Crystal record: Bi3AsSe2S (Cm)

Bi3AsSe2S was built from Tl3AsSe3 (R3m) by replacing 33.3% of the Se by S in an ordered pattern, then replacing Tl by Bi.

VASP relaxed the cell in PBEsol, with PBE PAW potentials (S, As, Se, Bi_d), a 450 eV cutoff, Gaussian smearing of 0.1 eV. That geometry also served for the hybrid PBE0@PBE (GPAW) and GLLB-SC (GPAW).

Computing times, on virtual CPUs of a shared server
Method | k-points | One run
PBEsol (VASP) | 6×6×6 | not given
GLLB-SC (GPAW) | 6×6×6 | 2.4 min on 6 CPUs
PBE0@PBE (GPAW) | 4×4×4 | 5 min on 8 CPUs
One run is the wall time to compute the 7-atom cell from scratch, at fixed geometry with those k-points, plus any analysis of its bands, orbitals and charges, which differs between methods.

Spin-orbit coupling is left out of the properties listed below, though the crystal holds Bi. The formation energy's elemental references include the S8 molecule. In PBEsol, the valence edge lies off the points of symmetry and was only roughly located, which at times puts the hole mass 10% or more off.

The crystal is monoclinic (Cm). Its primitive cell in POSCAR format:
Bi3AsSe2S
1.0
1.9016 2.5011 -5.5747
1.9274 -6.107 0.2731
-6.4 0.2244 0.2731
As S Se Bi
1 1 2 3
Direct
0.73 0.7121 0.7121
0.1027 0.7527 0.7527
0.7399 0.7382 0.0984
0.7399 0.0984 0.7382
0.1619 0.4594 0.1672
0.4526 0.161 0.161
0.1619 0.1672 0.4594

As has 1 S at 2.23 and 2 Se at 2.40 Å.

Property | Method and value
Band gap (eV) | PBEsol gives 0.54, PBE0@PBE gives 1.70, GLLB-SC gives 1.02
Formation energy (eV/atom) | PBEsol gives −0.061
Volume per atom (Å³) | PBEsol gives 29.50
Harmonic-mean hole mass (m_e) | PBEsol gives 0.52

In PBEsol the gap is indirect; the valence edge is mainly Bi p and Se p; the conduction edge is mainly Se p, Bi p and As s. The machine-learned potential SevenNet-0 has no result, as it relaxes the crystal to another structure.